Relaxed structures: Hg4S3Te

The S and Te atoms of Hg4S3Te were arranged in different patterns on the sites that they share. All patterns used one cell of 16 atoms with 8 of these sites, and the atoms and the lattice relaxed.

Hg4S3Te (P-4m2), P-4m2 order, relaxed in LDA (CP2K):
{"group": "P-4m2", "cell": {"a": 4.254, "c": 11.886}, "sites": [["Hg", "2g", 0, 0.5, 0.1487], ["Hg", "2g", 0, 0.5, 0.6165], ["S", "1c", 0.5, 0.5, 0.5], ["S", "2e", 0, 0, 0.2663], ["Te", "1b", 0.5, 0.5, 0]]}

Hg4S3Te (I-42m), Fmm2 order, relaxed in LDA (CP2K):
{"group": "I-42m", "cell": {"a": 5.988, "c": 23.907}, "sites": [["Hg", "8i", 0.2225, 0.2225, 0.1912], ["Hg", "8i", 0.2447, 0.2447, 0.941], ["S", "4c", 0, 0.5, 0], ["S", "4d", 0, 0.5, 0.25], ["S", "4e", 0, 0, 0.1217], ["Te", "4e", 0, 0, 0.3705]]}
